Relaxed structures: WMoSe4

One point defect at a time was put into strained WMoSe4: Se vacancy (next to 3 Mo); Se vacancy (next to 3 W); Mo vacancy. The perfect cell has 24 atoms. Its lattice was held, and the atoms relaxed.

A neutral Se vacancy (next to 3 Mo) in WMoSe4 (P-6m2), under -1.6% of biaxial strain in the (0001) plane, 24-atom cell, relaxed in PBE+D3(BJ) (VASP):
{"group": "P3m1", "cell": {"a": 6.454, "c": 12.842}, "sites": [["Mo", "1c", "2/3", "1/3", 0.5014], ["Mo", "3d", 0.1611, 0.3222, 0.5004], ["Se", "1a", 0, 0, 0.3664], ["Se", "1c", "2/3", "1/3", 0.1321], ["Se", "1c", "2/3", "1/3", 0.8662], ["Se", "3d", 0.0057, 0.5028, 0.3708], ["Se", "3d", 0.1662, 0.3324, 0.8661], ["Se", "3d", 0.1669, 0.3338, 0.1322], ["Se", "3d", 0.5003, 0.0006, 0.6323], ["W", "1a", 0, 0, 0.9996], ["W", "3d", 0.0002, 0.5001, 0.999]]}

A neutral Se vacancy (next to 3 W) in WMoSe4 (P-6m2), under -1.6% of biaxial strain in the (0001) plane, 24-atom cell, relaxed in PBE+D3(BJ) (VASP):
{"group": "P3m1", "cell": {"a": 6.454, "c": 12.842}, "sites": [["Mo", "1a", 0, 0, 0.4997], ["Mo", "3d", 0.5, 0.0001, 0.4989], ["Se", "1a", 0, 0, 0.8618], ["Se", "1b", "1/3", "2/3", 0.3671], ["Se", "1b", "1/3", "2/3", 0.631], ["Se", "3d", 0, 0.5, 0.1331], ["Se", "3d", 0.3321, 0.1661, 0.3671], ["Se", "3d", 0.3341, 0.167, 0.6311], ["Se", "3d", 0.503, 0.006, 0.871], ["W", "1b", "1/3", "2/3", 0.0019], ["W", "3d", 0.3157, 0.1579, 0.0007]]}

A neutral Mo vacancy in WMoSe4 (P-6m2), under -1.6% of biaxial strain in the (0001) plane, 24-atom cell, relaxed in PBE+D3(BJ) (VASP):
{"group": "P-6m2", "cell": {"a": 6.454, "c": 12.842}, "sites": [["Mo", "3k", 0.0046, 0.5023, 0.5], ["Se", "2g", 0, 0, 0.1328], ["Se", "2h", "1/3", "2/3", 0.367], ["Se", "6n", 0.3205, 0.1602, 0.3718], ["Se", "6n", 0.5001, 0.0002, 0.1331], ["W", "1c", "1/3", "2/3", 0], ["W", "3j", 0.3332, 0.1666, 0]]}
